Relaxed structures: W2S3Se

One point defect at a time was put into W2S3Se: S-on-W antisite (next to 6 S); Se-on-W antisite (next to 6 S); H interstitial. The perfect cell has 24 atoms. Its lattice was held, and the atoms relaxed.

A neutral S-on-W antisite (next to 6 S) in W2S3Se (P3m1), 24-atom cell, spin-polarized, relaxed in r2SCAN+D3(BJ) (VASP):
{"group": "P3m1", "cell": {"a": 6.4, "c": 12.563}, "sites": [["S", "1a", 0, 0, 0.3792], ["S", "1a", 0, 0, 0.6897], ["S", "1c", "2/3", "1/3", 0.6376], ["S", "1c", "2/3", "1/3", 0.878], ["S", "3d", 0.1657, 0.3314, 0.8754], ["S", "3d", 0.1748, 0.3497, 0.6236], ["S", "3d", 0.5003, 0.0007, 0.3788], ["Se", "1a", 0, 0, 0.1204], ["Se", "3d", 0.0008, 0.5004, 0.1199], ["W", "1c", "2/3", "1/3", 0.256], ["W", "3d", 0.0079, 0.504, 0.7588], ["W", "3d", 0.1667, 0.3334, 0.2565]]}

A neutral S-on-W antisite (next to 6 S) in W2S3Se (P3m1), 24-atom cell, spin-polarized, relaxed in PBE+D3(BJ) (GPAW):
{"group": "P3m1", "cell": {"a": 6.365, "c": 12.284}, "sites": [["S", "1a", 0, 0, 0.3832], ["S", "1a", 0, 0, 0.6966], ["S", "1c", "2/3", "1/3", 0.6326], ["S", "1c", "2/3", "1/3", 0.8818], ["S", "3d", 0.1641, 0.3282, 0.8784], ["S", "3d", 0.175, 0.35, 0.6205], ["S", "3d", 0.5005, 0.0009, 0.3827], ["Se", "1a", 0, 0, 0.1157], ["Se", "3d", 0.0013, 0.5007, 0.1151], ["W", "1c", "2/3", "1/3", 0.2557], ["W", "3d", 0.0065, 0.5032, 0.7583], ["W", "3d", 0.1667, 0.3334, 0.2565]]}

A neutral Se-on-W antisite (next to 6 S) in W2S3Se (P3m1), 24-atom cell, relaxed in r2SCAN+D3(BJ) (VASP):
24
Lattice="-3.2001 -5.5427 0 6.4002 0 0 0 0 12.5631" pbc="T T T"
Se -0.035 -3.702 1.536
Se 3.165 -3.702 1.539
Se 1.564 -0.931 1.537
Se 4.765 -0.931 1.536
W -1.634 -4.626 3.25
W -0.036 -1.855 3.249
W 3.165 -1.853 3.25
W 1.563 -4.627 3.251
S -0.036 -3.702 4.79
S 3.166 -3.702 4.788
S 1.564 -0.932 4.788
S 4.765 -0.932 4.79
S -1.676 -4.526 7.799
S 3.231 -1.941 7.799
S 1.558 -4.63 7.869
S -0.058 -1.868 7.87
W 3.153 -3.709 9.401
W -0.074 -3.642 9.405
W 4.798 -0.995 9.405
Se 2.113 -0.614 9.385
S 1.558 -4.63 10.938
S -1.68 -4.533 10.998
S -0.066 -1.872 10.954
S 3.223 -1.94 10.998

A neutral H interstitial in W2S3Se (P3m1), 24-atom cell, relaxed in r2SCAN+D3(BJ) (VASP):
{"group": "P3m1", "cell": {"a": 6.4, "c": 12.563}, "sites": [["H", "1a", 0, 0, 0.2486], ["S", "1b", "1/3", "2/3", 0.6183], ["S", "1b", "1/3", "2/3", 0.8655], ["S", "1c", "2/3", "1/3", 0.3817], ["S", "3d", 0.1679, 0.3357, 0.3747], ["S", "3d", 0.3332, 0.1666, 0.8653], ["S", "3d", 0.3333, 0.1667, 0.6185], ["Se", "1c", "2/3", "1/3", 0.1076], ["Se", "3d", 0.1675, 0.335, 0.1145], ["W", "1b", "1/3", "2/3", 0.2517], ["W", "1c", "2/3", "1/3", 0.742], ["W", "3d", 0.1667, 0.3335, 0.7419], ["W", "3d", 0.3498, 0.1749, 0.252]]}
